CuY2SnS6 (P-6m2)

CuY2SnS6 was modelled from MgY2GeS6 (P-6m2; itself made from YMnO3 by substitution) by replacing Ge by Sn, then replacing Mg by Cu.

We optimised the atoms and lattice with plane-wave PBE in GPAW, keeping the symmetry. For comparison we relaxed it with the machine-learned potential PET-OMat-S.

Computing times, on virtual CPUs of a shared server
Method | k-points | One run
PBE (GPAW) | 8×8×2 | 3 min on 2 CPUs
PET-OMat-S | n/a | under 1 s on 1 CPU
One run is the wall time to compute the 10-atom cell from scratch, at fixed geometry with those k-points, plus any analysis of its bands, orbitals and charges, which differs between methods.

A machine-learned potential finds that this structure, once disturbed, distorts and gains at least 37 meV per atom. The density of states is a broadened average over interpolated bands, and can be 20% or more from the value at the Fermi level itself. The formation energy's elemental references include the S8 molecule.

The crystal is hexagonal (P-6m2). Its primitive cell in extended XYZ format, in Å:
10
Lattice="4.4286 0 0 -2.2143 3.8353 0 0 0 14.0659" pbc="T T T"
Cu 2.214 1.278 7.033
S 0 2.557 2.583
S 2.214 1.278 9.23
S 2.214 1.278 4.836
S 0 2.557 11.483
S 0 0 0
S 0 0 7.033
Sn 0 2.557 0
Y 0 0 3.945
Y 0 0 10.121

Property | PBE | PET-OMat-S
Formation energy (eV/atom) | −1.045 | −1.025
Volume per atom (Å³) | 23.89 | 23.94
Density of states at E_F (states/eV per atom) | 0.37 | n/a

It has no band gap in PBE, and the states at the Fermi level are mainly S p and Cu d.

At 0 K, PET-OMat-S finds it unstable, with imaginary vibration at the zone centre (down to 79i cm⁻¹).